Relaxed structures from a DFT study of Si on O's site in Al2O3 (R-3c)

They can include metastable forms and reference structures, such as a clean host or a free molecule. Learned potentials proposed many of the starting structures, and made any amorphous part.

A periodic cell (Al32O47Si, charge -2), relaxed in HSE06:
80
Lattice="-4.7595 -8.2436 0 -9.5189 0 0 -4.7595 -2.7479 -8.6638" pbc="T T T"
Al -7.133 -4.085 -8.486
Al -14.262 -8.22 -8.433
Al -9.53 -8.19 -8.439
Al -11.917 -4.086 -8.353
O -8.616 -9.522 -7.71
O -11.067 -2.574 -7.699
O -13.344 -9.6 -7.595
O -11.182 -8.327 -7.61
O -15.901 -8.249 -7.602
O -13.547 -6.759 -7.578
O -8.781 -6.712 -7.602
O -6.227 -5.464 -7.613
O -13.597 -4.268 -7.633
O -8.773 -4.219 -7.609
O -6.416 -2.609 -7.593
O -10.983 -5.473 -7.535
Al -4.761 -2.639 -6.751
Al -11.905 -6.89 -6.732
Al -7.122 -6.761 -6.74
Al -9.499 -2.75 -6.743
Al -11.932 -9.617 -6.262
Al -16.493 -9.357 -6.322
Al -9.474 -5.535 -6.282
Al -14.258 -5.418 -6.234
O -14.826 -9.665 -5.473
O -7.874 -7.963 -5.458
O -10.37 -9.631 -5.437
O -12.625 -8.158 -5.406
O -10.425 -6.88 -5.408
O -15.181 -6.842 -5.416
O -12.633 -5.775 -5.39
O -7.856 -5.577 -5.425
O -10.046 -4.083 -5.392
O -5.611 -4.085 -5.372
O -8.038 -2.744 -5.406
Si -12.629 -2.68 -5.248
Al -9.496 -8.307 -4.574
Al -14.261 -8.218 -4.57
Al -11.659 -4.448 -4.639
Al -7.186 -4.125 -4.561
Al -11.91 -6.981 -4.08
Al -7.154 -6.849 -4.101
Al -9.506 -2.731 -4.083
Al -4.821 -2.871 -3.942
O -6.237 -8.261 -3.285
O -11.015 -8.247 -3.197
O -13.565 -7.019 -3.232
O -8.795 -6.954 -3.249
O -11.158 -5.471 -3.24
O -6.438 -5.404 -3.207
O -8.588 -4.131 -3.232
O -6.459 -2.869 -3.193
O -8.784 -1.258 -3.228
O -3.917 -4.209 -3.051
O -4.158 -1.174 -3.104
O -10.985 -2.91 -3.049
Al -2.43 -1.441 -2.563
Al -4.791 -5.558 -2.368
Al -9.511 -5.498 -2.392
Al -7.156 -1.373 -2.354
Al -14.31 -8.276 -1.922
Al -9.534 -8.22 -1.878
Al -11.928 -4.117 -1.933
Al -7.154 -4.121 -1.905
O -12.655 -8.364 -1.072
O -7.875 -8.318 -1.065
O -5.515 -6.763 -1.111
O -10.256 -6.732 -1.086
O -12.81 -5.497 -1.077
O -8.066 -5.493 -1.076
O -10.247 -4.26 -1.061
O -7.882 -2.644 -1.071
O -3.127 -2.614 -1.097
O -10.452 -1.349 -1.065
O -5.532 -4.222 -1.022
O -5.721 -1.373 -1.048
Al -11.928 -6.87 -0.26
Al -7.14 -6.862 -0.234
Al -9.536 -2.743 -0.247
Al -4.766 -2.714 -0.243

A periodic cell (Al32O47Si, charge +6), relaxed in DD-RSH-CAM:
80
Lattice="-4.7595 -8.2436 0 -9.5189 0 0 -4.7595 -2.7479 -8.6638" pbc="T T T"
Al -14.258 -8.247 -8.402
Al -11.883 -4.18 -8.43
Al -9.558 -8.266 -8.338
Al -7.118 -4.138 -8.216
O -15.963 -8.325 -7.659
O -8.609 -9.685 -7.646
O -11.202 -8.388 -7.57
O -10.962 -5.53 -7.582
O -8.772 -4.332 -7.572
O -11.13 -2.664 -7.646
O -13.408 -9.638 -7.539
O -13.558 -6.761 -7.537
O -8.779 -6.84 -7.522
O -6.183 -5.491 -7.512
O -13.521 -4.233 -7.532
O -6.461 -2.643 -7.516
Al -11.906 -6.889 -6.756
Al -7.092 -6.843 -6.764
Al -9.477 -2.853 -6.82
Al -4.811 -2.768 -6.84
Al -16.638 -9.623 -6.642
Al -9.501 -5.549 -6.285
Al -11.949 -9.599 -6.249
Al -14.275 -5.513 -6.212
O -10.253 -9.671 -5.452
O -12.64 -8.118 -5.393
O -15.258 -6.916 -5.376
O -10.503 -6.805 -5.391
O -7.871 -5.692 -5.398
O -10.169 -3.994 -5.446
O -8.095 -2.74 -5.401
O -15.248 -9.663 -5.332
O -7.882 -8.403 -5.322
O -12.683 -5.582 -5.326
O -5.436 -3.976 -5.343
O -12.682 -2.69 -5.306
Al -11.731 -4.213 -4.721
Al -14.241 -8.216 -4.585
Al -9.646 -8.14 -4.597
Al -7.163 -4.167 -4.557
Si -2.416 -1.417 -4.324
Al -5.012 -2.595 -4.225
Al -11.975 -6.869 -4.06
Al -7.175 -6.828 -4.067
Al -9.418 -2.791 -4.07
O -11.238 -2.701 -3.354
O -6.457 -8.44 -3.292
O -10.964 -8.275 -3.251
O -8.821 -7.048 -3.262
O -3.874 -1.454 -3.315
O -13.653 -7.044 -3.219
O -6.414 -5.415 -3.226
O -11.331 -5.247 -3.213
O -8.597 -4.17 -3.244
O -6.438 -2.886 -3.242
O -8.848 -1.274 -3.247
Al -9.488 -5.522 -2.388
Al -7.146 -1.411 -2.391
Al -4.958 -5.761 -2.229
Al -2.425 -1.464 -2.007
Al -14.252 -8.387 -1.855
Al -9.57 -8.224 -1.863
Al -7.164 -4.152 -1.875
Al -11.813 -4.288 -1.665
O -12.615 -8.431 -1.109
O -5.565 -6.936 -1.053
O -10.287 -6.733 -1.138
O -12.911 -5.58 -1.142
O -8.078 -5.553 -1.073
O -5.48 -4.328 -1.104
O -10.184 -4.239 -1.056
O -3.134 -2.822 -1.088
O -7.864 -2.662 -1.068
O -5.657 -1.425 -1.12
O -7.944 -8.435 -0.998
O -10.464 -1.431 -0.988
Al -11.925 -6.936 -0.416
Al -7.193 -6.914 -0.205
Al -9.469 -2.777 -0.173
Al -4.788 -2.811 -0.249

A periodic cell (Al32O47Si, charge +5, net moment 1 μB), relaxed in DD-RSH-CAM:
80
Lattice="-4.7595 -8.2436 0 -9.5189 0 0 -4.7595 -2.7479 -8.6638" pbc="T T T"
Al -9.518 -5.489 -8.569
Al -14.255 -8.23 -8.405
Al -9.486 -8.199 -8.388
Al -11.873 -4.156 -8.395
Al -7.184 -4.116 -8.41
Al -4.759 -2.733 -8.239
O -8.553 -9.6 -7.652
O -13.533 -4.238 -7.661
O -6.439 -2.624 -7.682
O -13.344 -9.623 -7.6
O -15.926 -8.316 -7.622
O -11.148 -8.335 -7.632
O -13.535 -6.728 -7.602
O -6.227 -5.467 -7.628
O -11.182 -2.643 -7.583
O -8.787 -6.757 -7.526
O -10.979 -5.48 -7.525
O -8.781 -4.225 -7.526
Al -11.91 -6.886 -6.739
Al -7.105 -6.819 -6.74
Al -9.517 -2.723 -6.731
Al -16.604 -9.5 -6.391
Al -11.864 -9.636 -6.308
Al -14.266 -5.433 -6.289
Al -9.532 -5.491 -6.092
O -15.032 -9.736 -5.458
O -12.604 -8.129 -5.454
O -15.204 -6.84 -5.454
O -10.249 -9.661 -5.414
O -7.864 -8.17 -5.423
O -10.461 -6.862 -5.375
O -12.638 -5.562 -5.406
O -7.87 -5.639 -5.38
O -10.262 -3.994 -5.364
O -5.529 -4.034 -5.383
O -8.04 -2.749 -5.415
Al -14.271 -8.233 -4.722
Si -4.871 -2.721 -4.655
Al -9.511 -8.204 -4.594
Al -7.179 -4.168 -4.588
Al -11.841 -4.216 -4.48
Al -11.892 -6.911 -4.106
Al -7.118 -6.877 -4.106
Al -9.51 -2.746 -4.112
O -4.029 -1.488 -3.368
O -6.196 -8.253 -3.301
O -13.54 -7 -3.291
O -8.783 -7.042 -3.252
O -8.537 -4.11 -3.251
O -3.915 -4.065 -3.268
O -6.193 -2.791 -3.343
O -8.777 -1.268 -3.299
O -10.962 -8.255 -3.195
O -11.183 -5.392 -3.221
O -6.402 -5.396 -3.19
O -11.176 -2.871 -3.234
Al -4.728 -5.568 -2.458
Al -7.175 -1.372 -2.462
Al -2.331 -1.338 -2.477
Al -9.497 -5.504 -2.422
Al -4.714 -2.769 -2.254
Al -14.265 -8.261 -2.145
Al -9.538 -8.148 -1.901
Al -11.806 -4.161 -1.874
Al -7.192 -4.203 -1.896
O -7.878 -8.416 -1.157
O -5.553 -1.472 -1.158
O -10.251 -6.733 -1.083
O -12.848 -5.469 -1.122
O -8.074 -5.531 -1.091
O -10.199 -4.232 -1.098
O -5.448 -4.099 -1.149
O -3.22 -2.684 -1.141
O -7.794 -2.628 -1.149
O -12.703 -8.354 -1.023
O -5.427 -6.862 -1.015
O -10.374 -1.302 -1.038
Al -7.189 -6.882 -0.264
Al -11.873 -6.819 -0.294
Al -9.473 -2.79 -0.262

A periodic cell (Al32O47Si, charge +4), relaxed in DD-RSH-CAM:
80
Lattice="-4.7595 -8.2436 0 -9.5189 0 0 -4.7595 -2.7479 -8.6638" pbc="T T T"
Al -9.517 -5.491 -8.642
Al -14.262 -8.239 -8.41
Al -9.478 -8.189 -8.39
Al -11.876 -4.178 -8.385
Al -7.198 -4.106 -8.396
Al -4.763 -2.742 -8.37
O -8.586 -9.624 -7.65
O -6.408 -2.623 -7.663
O -13.344 -9.62 -7.587
O -15.931 -8.339 -7.606
O -11.143 -8.341 -7.625
O -13.544 -6.736 -7.584
O -6.229 -5.476 -7.629
O -13.546 -4.206 -7.633
O -11.183 -2.649 -7.592
O -8.785 -6.745 -7.529
O -10.966 -5.496 -7.527
O -8.793 -4.233 -7.528
Al -11.891 -6.89 -6.728
Al -7.119 -6.835 -6.729
Al -9.519 -2.736 -6.725
Al -16.617 -9.539 -6.363
Al -11.876 -9.641 -6.299
Al -14.264 -5.494 -6.299
Al -9.512 -5.496 -6.1
O -15.028 -9.744 -5.457
O -12.602 -8.134 -5.451
O -15.204 -6.857 -5.456
O -10.245 -9.701 -5.405
O -7.875 -8.17 -5.42
O -10.445 -6.882 -5.368
O -12.633 -5.574 -5.404
O -7.841 -5.607 -5.373
O -10.269 -3.998 -5.367
O -5.486 -4.04 -5.417
O -8.036 -2.749 -5.412
Si -4.516 -2.749 -5.399
Al -14.273 -8.244 -4.723
Al -9.506 -8.243 -4.525
Al -11.856 -4.201 -4.462
Al -7.117 -4.1 -4.524
Al -11.879 -6.906 -4.094
Al -7.131 -6.851 -4.096
Al -9.518 -2.761 -4.099
O -6.206 -8.243 -3.298
O -13.543 -6.992 -3.293
O -8.795 -1.262 -3.296
O -10.988 -8.265 -3.194
O -8.783 -7.002 -3.24
O -11.174 -5.399 -3.217
O -6.385 -5.397 -3.199
O -8.584 -4.121 -3.237
O -3.827 -4.115 -3.175
O -6.404 -2.869 -3.162
O -11.18 -2.847 -3.23
O -4.028 -1.293 -3.194
Al -4.719 -5.55 -2.434
Al -9.503 -5.501 -2.413
Al -4.762 -2.753 -2.446
Al -7.2 -1.39 -2.429
Al -2.356 -1.318 -2.441
Al -14.276 -8.247 -2.18
Al -9.505 -8.189 -1.91
Al -11.856 -4.16 -1.883
Al -7.189 -4.134 -1.91
O -7.858 -8.377 -1.092
O -10.237 -6.755 -1.076
O -12.837 -5.496 -1.081
O -8.065 -5.496 -1.081
O -10.235 -4.239 -1.083
O -5.431 -4.123 -1.141
O -3.221 -2.652 -1.14
O -7.857 -2.618 -1.07
O -5.598 -1.47 -1.141
O -12.736 -8.343 -1.02
O -5.432 -6.872 -1.018
O -10.362 -1.278 -1.022
Al -7.191 -6.857 -0.251
Al -11.857 -6.832 -0.277
Al -9.505 -2.8 -0.25

A periodic cell (Al32O47Si, charge +3, net moment 1 μB), relaxed in DD-RSH-CAM:
80
Lattice="-4.7595 -8.2436 0 -9.5189 0 0 -4.7595 -2.7479 -8.6638" pbc="T T T"
Al -14.264 -8.244 -8.405
Al -9.484 -8.161 -8.413
Al -11.866 -4.186 -8.41
Al -7.194 -4.105 -8.389
Al -4.736 -2.735 -8.271
O -8.565 -9.556 -7.723
O -13.537 -4.265 -7.68
O -6.408 -2.618 -7.655
O -13.341 -9.616 -7.58
O -15.923 -8.347 -7.596
O -11.142 -8.336 -7.624
O -13.546 -6.751 -7.582
O -6.237 -5.491 -7.638
O -11.184 -2.653 -7.612
O -8.784 -6.731 -7.54
O -10.966 -5.499 -7.536
O -8.799 -4.225 -7.533
Al -11.895 -6.889 -6.724
Al -7.123 -6.852 -6.73
Al -9.528 -2.725 -6.724
Al -16.677 -9.582 -6.364
Al -11.848 -9.643 -6.275
Al -14.274 -5.493 -6.3
Al -9.519 -5.486 -6.112
O -15.043 -9.749 -5.455
O -15.207 -6.864 -5.451
O -5.491 -4.056 -5.456
O -10.25 -9.684 -5.369
O -7.883 -8.163 -5.42
O -12.605 -8.137 -5.444
O -10.448 -6.875 -5.373
O -12.64 -5.579 -5.403
O -7.844 -5.605 -5.38
O -10.284 -3.994 -5.368
O -8.04 -2.748 -5.412
Si -4.451 -2.748 -5.408
Al -14.279 -8.254 -4.712
Al -9.515 -8.246 -4.524
Al -11.915 -4.159 -4.459
Al -7.089 -4.096 -4.548
Al -11.882 -6.889 -4.093
Al -7.135 -6.851 -4.099
Al -9.527 -2.771 -4.1
O -6.206 -8.241 -3.288
O -13.542 -7.007 -3.284
O -8.8 -1.269 -3.291
O -10.996 -8.249 -3.186
O -8.785 -6.986 -3.242
O -11.164 -5.392 -3.227
O -6.383 -5.401 -3.2
O -8.582 -4.123 -3.243
O -6.407 -2.876 -3.168
O -11.181 -2.842 -3.211
O -3.804 -4.186 -3.1
O -4.018 -1.228 -3.143
Al -4.733 -2.76 -2.556
Al -4.725 -5.579 -2.409
Al -9.505 -5.496 -2.418
Al -7.194 -1.391 -2.434
Al -2.347 -1.311 -2.413
Al -14.276 -8.256 -2.15
Al -9.499 -8.187 -1.906
Al -11.859 -4.169 -1.882
Al -7.183 -4.141 -1.921
O -7.854 -8.363 -1.069
O -10.235 -6.752 -1.075
O -12.822 -5.496 -1.079
O -8.062 -5.496 -1.08
O -10.233 -4.243 -1.084
O -5.439 -4.136 -1.131
O -7.856 -2.632 -1.091
O -3.219 -2.642 -1.141
O -5.614 -1.463 -1.14
O -12.734 -8.354 -1.02
O -5.44 -6.861 -1.029
O -10.374 -1.285 -1.021
Al -11.859 -6.825 -0.277
Al -9.499 -2.804 -0.254
Al -7.184 -6.85 -0.238
Al -4.758 -2.735 -0.011

A periodic cell (Al32O47Si, charge +2), relaxed in DD-RSH-CAM:
80
Lattice="-4.7595 -8.2436 0 -9.5189 0 0 -4.7595 -2.7479 -8.6638" pbc="T T T"
Al -11.849 -4.193 -8.582
Al -9.581 -8.146 -8.476
Al -14.285 -8.25 -8.399
Al -7.142 -4.085 -8.444
O -8.631 -9.47 -7.717
O -13.391 -9.615 -7.562
O -15.954 -8.299 -7.593
O -11.202 -8.336 -7.583
O -13.567 -6.696 -7.583
O -8.781 -6.701 -7.592
O -10.989 -5.474 -7.562
O -6.148 -5.41 -7.572
O -8.776 -4.214 -7.587
O -6.456 -2.584 -7.607
O -11.202 -2.795 -7.459
O -13.368 -4.041 -7.375
Al -4.891 -2.449 -6.818
Al -11.906 -6.866 -6.717
Al -7.13 -6.735 -6.746
Al -9.452 -2.771 -6.672
Al -11.962 -9.58 -6.253
Al -16.676 -9.297 -6.289
Al -14.275 -5.506 -6.181
Al -9.494 -5.517 -6.245
Si -12.323 -3.295 -6.216
O -15.058 -9.74 -5.432
O -10.265 -9.696 -5.422
O -12.661 -8.18 -5.392
O -7.912 -8.009 -5.405
O -15.218 -6.874 -5.413
O -10.448 -6.883 -5.41
O -7.823 -5.572 -5.425
O -5.411 -3.943 -5.385
O -8.043 -2.722 -5.393
O -12.657 -5.784 -5.342
O -10.065 -4.082 -5.315
Al -14.31 -8.266 -4.558
Al -9.531 -8.229 -4.558
Al -7.143 -4.108 -4.562
Al -11.754 -4.37 -4.393
Al -11.934 -6.978 -4.08
Al -7.147 -6.85 -4.072
Al -9.511 -2.777 -4.049
Al -4.832 -2.782 -4.007
O -6.235 -8.259 -3.258
O -6.409 -5.367 -3.253
O -4.015 -1.309 -3.313
O -10.967 -8.281 -3.242
O -13.57 -7.023 -3.22
O -8.8 -6.998 -3.221
O -11.166 -5.498 -3.175
O -8.584 -4.134 -3.199
O -3.824 -4.128 -3.245
O -11.149 -2.918 -3.206
O -6.447 -2.862 -3.23
O -8.818 -1.275 -3.24
Al -7.172 -1.373 -2.457
Al -9.51 -5.52 -2.378
Al -4.767 -5.508 -2.426
Al -2.386 -1.388 -2.431
Al -14.305 -8.237 -1.923
Al -9.527 -8.238 -1.908
Al -11.923 -4.096 -1.88
Al -7.157 -4.133 -1.915
O -12.622 -8.364 -1.077
O -7.873 -8.361 -1.101
O -5.522 -6.735 -1.107
O -8.095 -5.497 -1.064
O -12.861 -5.447 -1.128
O -10.278 -4.277 -1.07
O -5.509 -4.195 -1.079
O -7.908 -2.63 -1.067
O -3.095 -2.612 -1.073
O -5.677 -1.392 -1.104
O -10.281 -6.793 -1.022
O -10.421 -1.368 -1.048
Al -7.162 -6.858 -0.26
Al -11.985 -6.801 -0.336
Al -9.576 -2.823 -0.295
Al -4.733 -2.722 -0.225

A periodic cell (Al32O47Si, charge +1, net moment 1 μB), relaxed in DD-RSH-CAM:
80
Lattice="-4.7595 -8.2436 0 -9.5189 0 0 -4.7595 -2.7479 -8.6638" pbc="T T T"
Al -9.587 -8.231 -8.456
Al -11.941 -4.22 -8.478
Al -7.193 -4.125 -8.484
Al -14.304 -8.246 -8.412
O -8.77 -9.661 -7.794
O -13.392 -9.626 -7.583
O -11.213 -8.369 -7.587
O -13.574 -6.775 -7.559
O -8.842 -6.731 -7.606
O -11.005 -5.523 -7.571
O -6.242 -5.465 -7.603
O -13.606 -4.289 -7.637
O -8.816 -4.242 -7.604
O -6.512 -2.641 -7.638
O -15.957 -8.287 -7.54
O -11.245 -2.826 -7.496
Al -4.917 -2.738 -6.898
Al -7.237 -6.697 -6.792
Al -11.909 -6.891 -6.722
Al -9.453 -2.78 -6.709
Al -11.921 -9.609 -6.26
Al -14.259 -5.515 -6.259
Al -9.547 -5.493 -6.256
Si -12.267 -2.647 -6.047
Al -16.16 -8.892 -5.853
O -10.24 -9.769 -5.446
O -14.683 -9.653 -5.355
O -12.552 -8.14 -5.373
O -7.947 -7.87 -5.378
O -15.21 -6.968 -5.426
O -10.432 -6.868 -5.395
O -12.629 -5.694 -5.378
O -7.863 -5.53 -5.443
O -10.163 -4.016 -5.37
O -5.486 -4.03 -5.423
O -8.004 -2.765 -5.418
Al -9.527 -8.276 -4.578
Al -7.142 -4.116 -4.581
Al -11.839 -4.277 -4.461
Al -14.115 -8.201 -4.445
Al -11.844 -6.912 -4.075
Al -4.838 -2.807 -4.083
Al -7.184 -6.817 -4.046
Al -9.473 -2.744 -4.046
O -4.005 -1.324 -3.363
O -6.229 -8.271 -3.318
O -6.412 -5.375 -3.265
O -3.838 -4.139 -3.253
O -10.946 -8.275 -3.234
O -13.512 -6.993 -3.212
O -8.817 -6.979 -3.188
O -11.166 -5.425 -3.211
O -8.592 -4.134 -3.225
O -11.137 -2.893 -3.22
O -6.431 -2.876 -3.244
O -8.761 -1.259 -3.179
Al -2.393 -1.392 -2.453
Al -9.527 -5.495 -2.368
Al -4.769 -5.51 -2.4
Al -7.126 -1.387 -2.39
Al -14.276 -8.26 -1.867
Al -9.561 -8.218 -1.894
Al -11.922 -4.121 -1.878
Al -7.162 -4.14 -1.928
O -5.566 -6.761 -1.161
O -12.618 -8.392 -1.065
O -7.906 -8.378 -1.125
O -12.853 -5.481 -1.083
O -8.1 -5.504 -1.079
O -10.27 -4.251 -1.065
O -5.519 -4.243 -1.092
O -7.886 -2.671 -1.084
O -3.138 -2.637 -1.095
O -10.476 -1.377 -1.096
O -5.694 -1.4 -1.099
O -10.308 -6.777 -0.997
Al -7.187 -6.881 -0.269
Al -9.554 -2.765 -0.252
Al -12.001 -6.87 -0.16
Al -4.788 -2.758 -0.247

A periodic cell (Al32O47Si), relaxed in DD-RSH-CAM:
80
Lattice="-4.7595 -8.2436 0 -9.5189 0 0 -4.7595 -2.7479 -8.6638" pbc="T T T"
Al -9.599 -8.186 -8.481
Al -11.948 -4.206 -8.458
Al -7.174 -4.12 -8.475
Al -14.306 -8.255 -8.404
O -8.791 -9.586 -7.858
O -13.611 -4.311 -7.654
O -13.396 -9.64 -7.58
O -11.226 -8.351 -7.606
O -13.575 -6.785 -7.561
O -8.824 -6.721 -7.602
O -10.995 -5.519 -7.569
O -6.25 -5.477 -7.61
O -8.807 -4.236 -7.609
O -6.494 -2.627 -7.64
O -15.956 -8.311 -7.526
O -11.262 -2.818 -7.482
Al -4.867 -2.63 -6.898
Al -7.203 -6.725 -6.769
Al -11.916 -6.886 -6.723
Al -9.491 -2.798 -6.698
Al -11.941 -9.611 -6.261
Al -14.259 -5.483 -6.256
Al -9.524 -5.51 -6.253
Al -16.237 -9.008 -5.877
Si -12.379 -2.733 -5.935
O -14.7 -9.652 -5.364
O -10.309 -9.721 -5.438
O -12.569 -8.141 -5.38
O -7.939 -7.889 -5.373
O -15.203 -6.926 -5.414
O -10.426 -6.879 -5.401
O -12.623 -5.714 -5.382
O -7.855 -5.552 -5.436
O -5.53 -4.066 -5.396
O -8.011 -2.761 -5.412
O -10.085 -4.058 -5.347
Al -9.535 -8.286 -4.58
Al -7.151 -4.121 -4.579
Al -14.146 -8.191 -4.474
Al -11.778 -4.28 -4.471
Al -11.852 -6.914 -4.086
Al -7.169 -6.823 -4.052
Al -4.825 -2.831 -4.148
Al -9.465 -2.745 -4.048
O -4.002 -1.332 -3.379
O -6.226 -8.273 -3.309
O -10.951 -8.265 -3.224
O -13.516 -6.996 -3.222
O -8.81 -6.983 -3.187
O -11.148 -5.438 -3.214
O -6.416 -5.378 -3.249
O -8.578 -4.135 -3.214
O -3.833 -4.139 -3.244
O -11.093 -2.898 -3.166
O -6.419 -2.873 -3.246
O -8.76 -1.255 -3.189
Al -2.391 -1.399 -2.453
Al -9.519 -5.496 -2.362
Al -4.755 -5.502 -2.417
Al -7.123 -1.39 -2.391
Al -14.28 -8.254 -1.878
Al -9.561 -8.214 -1.895
Al -11.916 -4.111 -1.893
Al -7.152 -4.136 -1.933
O -5.576 -6.748 -1.188
O -12.623 -8.389 -1.07
O -7.905 -8.373 -1.124
O -12.841 -5.463 -1.108
O -8.099 -5.503 -1.076
O -10.268 -4.261 -1.052
O -5.513 -4.223 -1.089
O -7.877 -2.671 -1.087
O -3.135 -2.629 -1.097
O -10.472 -1.369 -1.091
O -5.691 -1.389 -1.096
O -10.309 -6.779 -0.995
Al -7.178 -6.877 -0.271
Al -12.017 -6.866 -0.159
Al -9.549 -2.767 -0.245
Al -4.778 -2.734 -0.242

A periodic cell (Al32O47Si, charge -1, net moment 1 μB), relaxed in DD-RSH-CAM:
80
Lattice="-4.7595 -8.2436 0 -9.5189 0 0 -4.7595 -2.7479 -8.6638" pbc="T T T"
Al -7.15 -4.107 -8.46
Al -14.263 -8.22 -8.445
Al -9.538 -8.193 -8.45
Al -11.911 -4.099 -8.397
O -8.641 -9.539 -7.735
O -11.081 -2.598 -7.7
O -13.353 -9.603 -7.601
O -11.195 -8.332 -7.616
O -15.902 -8.248 -7.612
O -13.55 -6.75 -7.582
O -8.793 -6.714 -7.597
O -10.982 -5.472 -7.553
O -6.225 -5.464 -7.605
O -13.585 -4.242 -7.608
O -8.784 -4.226 -7.605
O -6.458 -2.612 -7.62
Al -9.504 -2.76 -6.75
Al -4.849 -2.593 -6.817
Al -11.905 -6.879 -6.738
Al -7.137 -6.756 -6.741
Al -11.961 -9.602 -6.263
Al -16.434 -9.312 -6.309
Al -9.494 -5.527 -6.275
Al -14.264 -5.44 -6.23
O -14.838 -9.664 -5.457
O -10.375 -9.65 -5.461
O -12.628 -8.149 -5.406
O -7.858 -7.994 -5.447
O -15.188 -6.853 -5.414
O -10.428 -6.89 -5.418
O -12.616 -5.751 -5.387
O -7.868 -5.595 -5.427
O -10.078 -4.082 -5.376
O -5.617 -4.095 -5.371
Si -12.631 -2.752 -5.411
O -8.053 -2.749 -5.416
Al -9.504 -8.303 -4.603
Al -14.254 -8.216 -4.559
Al -7.203 -4.141 -4.57
Al -11.673 -4.432 -4.53
Al -11.898 -6.987 -4.092
Al -7.146 -6.863 -4.096
Al -9.505 -2.737 -4.082
Al -4.852 -2.906 -4.014
O -6.222 -8.269 -3.28
O -8.79 -6.989 -3.25
O -10.984 -8.278 -3.228
O -13.552 -7.025 -3.235
O -11.145 -5.49 -3.221
O -6.438 -5.408 -3.216
O -8.594 -4.138 -3.232
O -6.458 -2.883 -3.211
O -8.785 -1.269 -3.228
O -4.067 -1.254 -3.223
O -3.884 -4.202 -3.096
O -11.078 -2.897 -3.129
Al -9.504 -5.521 -2.388
Al -4.78 -5.548 -2.382
Al -7.15 -1.39 -2.373
Al -2.392 -1.398 -2.435
Al -14.293 -8.268 -1.927
Al -9.527 -8.251 -1.936
Al -11.931 -4.114 -1.904
Al -7.15 -4.129 -1.915
O -12.64 -8.375 -1.09
O -7.875 -8.35 -1.096
O -10.248 -6.751 -1.097
O -5.519 -6.764 -1.126
O -12.815 -5.497 -1.084
O -8.073 -5.497 -1.084
O -10.247 -4.246 -1.073
O -7.876 -2.646 -1.073
O -3.122 -2.621 -1.079
O -10.456 -1.359 -1.077
O -5.696 -1.389 -1.091
O -5.518 -4.231 -1.042
Al -11.93 -6.88 -0.268
Al -7.149 -6.865 -0.254
Al -9.527 -2.742 -0.233
Al -4.773 -2.725 -0.242

A periodic cell (Al32O47Si, charge -2), relaxed in DD-RSH-CAM:
80
Lattice="-4.7595 -8.2436 0 -9.5189 0 0 -4.7595 -2.7479 -8.6638" pbc="T T T"
Al -7.136 -4.095 -8.467
Al -14.27 -8.225 -8.435
Al -9.532 -8.178 -8.441
Al -11.92 -4.085 -8.354
O -8.637 -9.52 -7.742
O -13.608 -4.29 -7.664
O -11.056 -2.582 -7.705
O -13.341 -9.603 -7.592
O -15.901 -8.268 -7.579
O -11.194 -8.327 -7.621
O -13.551 -6.772 -7.587
O -8.783 -6.71 -7.593
O -6.234 -5.473 -7.608
O -8.772 -4.225 -7.606
O -6.433 -2.609 -7.603
O -10.98 -5.47 -7.535
Al -4.778 -2.599 -6.813
Al -11.912 -6.895 -6.742
Al -7.118 -6.77 -6.731
Al -9.493 -2.753 -6.747
Al -11.934 -9.614 -6.254
Al -16.457 -9.35 -6.258
Al -9.463 -5.54 -6.286
Al -14.265 -5.408 -6.235
O -10.363 -9.606 -5.475
O -14.821 -9.665 -5.448
O -12.622 -8.163 -5.397
O -7.859 -7.968 -5.438
O -10.425 -6.872 -5.41
O -15.181 -6.849 -5.411
O -12.629 -5.793 -5.404
O -7.857 -5.586 -5.422
O -10.031 -4.08 -5.402
O -8.041 -2.74 -5.406
O -5.624 -4.117 -5.343
Si -12.67 -2.738 -5.328
Al -11.628 -4.474 -4.702
Al -9.493 -8.318 -4.578
Al -14.253 -8.207 -4.558
Al -7.197 -4.126 -4.562
Al -11.903 -6.984 -4.084
Al -7.156 -6.847 -4.088
Al -9.513 -2.717 -4.063
Al -4.814 -2.912 -3.93
O -6.223 -8.249 -3.274
O -11.161 -5.448 -3.264
O -11.005 -8.255 -3.205
O -13.555 -7.018 -3.23
O -8.797 -6.947 -3.242
O -6.448 -5.405 -3.192
O -8.594 -4.124 -3.232
O -6.457 -2.869 -3.193
O -8.779 -1.251 -3.216
O -11.018 -2.866 -3.058
O -4.111 -1.168 -3.118
O -3.944 -4.196 -3.011
Al -2.407 -1.398 -2.471
Al -4.794 -5.563 -2.363
Al -9.52 -5.495 -2.391
Al -7.148 -1.381 -2.346
Al -11.94 -4.105 -1.952
Al -14.296 -8.271 -1.917
Al -9.529 -8.221 -1.896
Al -7.152 -4.122 -1.905
O -12.646 -8.364 -1.073
O -7.873 -8.32 -1.061
O -5.516 -6.759 -1.119
O -10.257 -6.73 -1.092
O -12.806 -5.494 -1.077
O -8.077 -5.491 -1.076
O -10.252 -4.257 -1.069
O -7.883 -2.651 -1.081
O -3.125 -2.609 -1.078
O -5.711 -1.375 -1.059
O -10.463 -1.343 -1.069
O -5.536 -4.226 -1.005
Al -11.931 -6.865 -0.244
Al -7.143 -6.854 -0.236
Al -9.536 -2.747 -0.247
Al -4.77 -2.712 -0.244
